Relaxed structures: BeZnO2

In BeZnO2, one Zn atom in 12 (site 1 of 3) was replaced by Sb or Bi. All runs used one cell of 48 atoms, in which the atoms and the lattice relaxed.

BeZnO2 (P3m1), relaxed in PBE (VASP):
{"group": "P3m1", "cell": {"a": 2.981, "c": 15.0}, "sites": [["Be", "1a", 0, 0, 0.8372], ["Be", "1c", "2/3", "1/3", 0.6946], ["Be", "1c", "2/3", "1/3", 0.9792], ["O", "1a", 0, 0, 0.2761], ["O", "1a", 0, 0, 0.6597], ["O", "1a", 0, 0, 0.944], ["O", "1c", "2/3", "1/3", 0.0859], ["O", "1c", "2/3", "1/3", 0.4669], ["O", "1c", "2/3", "1/3", 0.8016], ["Zn", "1a", 0, 0, 0.1457], ["Zn", "1a", 0, 0, 0.5277], ["Zn", "1c", "2/3", "1/3", 0.3365]]}

Sb substituting for Zn (site 1 of 3) in BeZnO2 (P3m1), 1 in 12, spin-polarized, relaxed in PBE (VASP):
{"group": "P3m1", "cell": {"a": 5.936, "c": 15.321}, "sites": [["Be", "1a", 0, 0, 0.8327], ["Be", "1b", "1/3", "2/3", 0.6951], ["Be", "1b", "1/3", "2/3", 0.9745], ["Be", "3d", 0.001, 0.5005, 0.8332], ["Be", "3d", 0.3319, 0.166, 0.6944], ["Be", "3d", 0.3349, 0.1674, 0.9696], ["O", "1a", 0, 0, 0.3109], ["O", "1a", 0, 0, 0.6626], ["O", "1a", 0, 0, 0.9394], ["O", "1b", "1/3", "2/3", 0.0802], ["O", "1b", "1/3", "2/3", 0.463], ["O", "1b", "1/3", "2/3", 0.8015], ["O", "3d", 0.0013, 0.5006, 0.663], ["O", "3d", 0.3331, 0.1666, 0.8012], ["O", "3d", 0.3335, 0.1668, 0.0773], ["O", "3d", 0.3395, 0.1698, 0.4743], ["O", "3d", 0.5004, 0.0009, 0.9398], ["O", "3d", 0.5015, 0.0029, 0.2716], ["Sb", "1a", 0, 0, 0.1542], ["Zn", "1a", 0, 0, 0.5289], ["Zn", "1b", "1/3", "2/3", 0.334], ["Zn", "3d", 0.003, 0.5015, 0.1453], ["Zn", "3d", 0.0091, 0.5046, 0.5317], ["Zn", "3d", 0.3545, 0.1772, 0.3461]]}

Bi substituting for Zn (site 1 of 3) in BeZnO2 (P3m1), 1 in 12, spin-polarized, relaxed in PBE (VASP):
{"group": "P3m1", "cell": {"a": 5.954, "c": 15.318}, "sites": [["Be", "1a", 0, 0, 0.8332], ["Be", "1b", "1/3", "2/3", 0.6952], ["Be", "1b", "1/3", "2/3", 0.9733], ["Be", "3d", 0.0009, 0.5004, 0.8331], ["Be", "3d", 0.3314, 0.1657, 0.6944], ["Be", "3d", 0.3349, 0.1674, 0.9703], ["Bi", "1a", 0, 0, 0.1631], ["O", "1a", 0, 0, 0.3177], ["O", "1a", 0, 0, 0.662], ["O", "1a", 0, 0, 0.9395], ["O", "1b", "1/3", "2/3", 0.0793], ["O", "1b", "1/3", "2/3", 0.4621], ["O", "1b", "1/3", "2/3", 0.8011], ["O", "3d", 0.0018, 0.5009, 0.6626], ["O", "3d", 0.3329, 0.1665, 0.8008], ["O", "3d", 0.3405, 0.1703, 0.4753], ["O", "3d", 0.3408, 0.1704, 0.0769], ["O", "3d", 0.5001, 0.0002, 0.9393], ["O", "3d", 0.5016, 0.0031, 0.27], ["Zn", "1a", 0, 0, 0.5286], ["Zn", "1b", "1/3", "2/3", 0.3325], ["Zn", "3d", 0.0021, 0.501, 0.1422], ["Zn", "3d", 0.0106, 0.5053, 0.5319], ["Zn", "3d", 0.36, 0.18, 0.3473]]}
